Relaxed structures: MgCu2SiS2Se2

In MgCu2SiS2Se2, every Mg atom was replaced by Ca or Hg. Each began in the structure of MgCu2SiS2Se2, and the atoms and the lattice relaxed within its symmetry.

MgCu2SiS2Se2 (Fmm2), relaxed in LDA (Quantum ESPRESSO):
{"group": "Fmm2", "cell": {"a": 7.709, "b": 7.726, "c": 10.323}, "sites": [["Cu", "8b", 0.25, 0.25, 0.0005], ["Mg", "4a", 0, 0, 0.7795], ["S", "8c", 0, 0.222, 0.3929], ["Se", "8d", 0.2341, 0, 0.1335], ["Si", "4a", 0, 0, 0.2671]]}

MgCu2SiS2Se2 (Fmm2), relaxed in PBEsol (SIESTA):
{"group": "Fmm2", "cell": {"a": 7.856, "b": 7.868, "c": 10.493}, "sites": [["Cu", "8b", 0.25, 0.25, 0.0018], ["Mg", "4a", 0, 0, 0.2196], ["S", "8d", 0.221, 0, 0.6071], ["Se", "8c", 0, 0.2336, 0.8648], ["Si", "4a", 0, 0, 0.7324]]}

CaCu2SiS2Se2 (Fmm2), relaxed in HSE06 (VASP):
{"group": "Fmm2", "cell": {"a": 8.213, "b": 8.753, "c": 9.541}, "sites": [["Ca", "4a", 0, 0, 0.822], ["Cu", "8b", 0.25, 0.25, 0.4979], ["S", "8c", 0, 0.1981, 0.3895], ["Se", "8d", 0.2231, 0, 0.1214], ["Si", "4a", 0, 0, 0.2609]]}

CaCu2SiS2Se2 (Fmm2), relaxed in PBEsol (SIESTA):
{"group": "Fmm2", "cell": {"a": 8.075, "b": 8.746, "c": 9.485}, "sites": [["Ca", "4a", 0, 0, 0.8304], ["Cu", "8b", 0.25, 0.25, 0.4951], ["S", "8c", 0, 0.2009, 0.3905], ["Se", "8d", 0.231, 0, 0.1194], ["Si", "4a", 0, 0, 0.2601]]}

HgCu2SiS2Se2 (Fmm2), relaxed in LDA (Quantum ESPRESSO):
{"group": "Fmm2", "cell": {"a": 7.747, "b": 7.801, "c": 10.457}, "sites": [["Cu", "8b", 0.25, 0.25, 0.4988], ["Hg", "4a", 0, 0, 0.2329], ["S", "8d", 0.2195, 0, 0.6013], ["Se", "8c", 0, 0.2228, 0.8694], ["Si", "4a", 0, 0, 0.7275]]}

HgCu2SiS2Se2 (Fmm2), relaxed in PBEsol (SIESTA):
{"group": "Fmm2", "cell": {"a": 7.891, "b": 7.957, "c": 10.593}, "sites": [["Cu", "8b", 0.25, 0.25, 0.002], ["Hg", "4a", 0, 0, 0.2274], ["S", "8d", 0.2177, 0, 0.6019], ["Se", "8c", 0, 0.2246, 0.8677], ["Si", "4a", 0, 0, 0.7289]]}
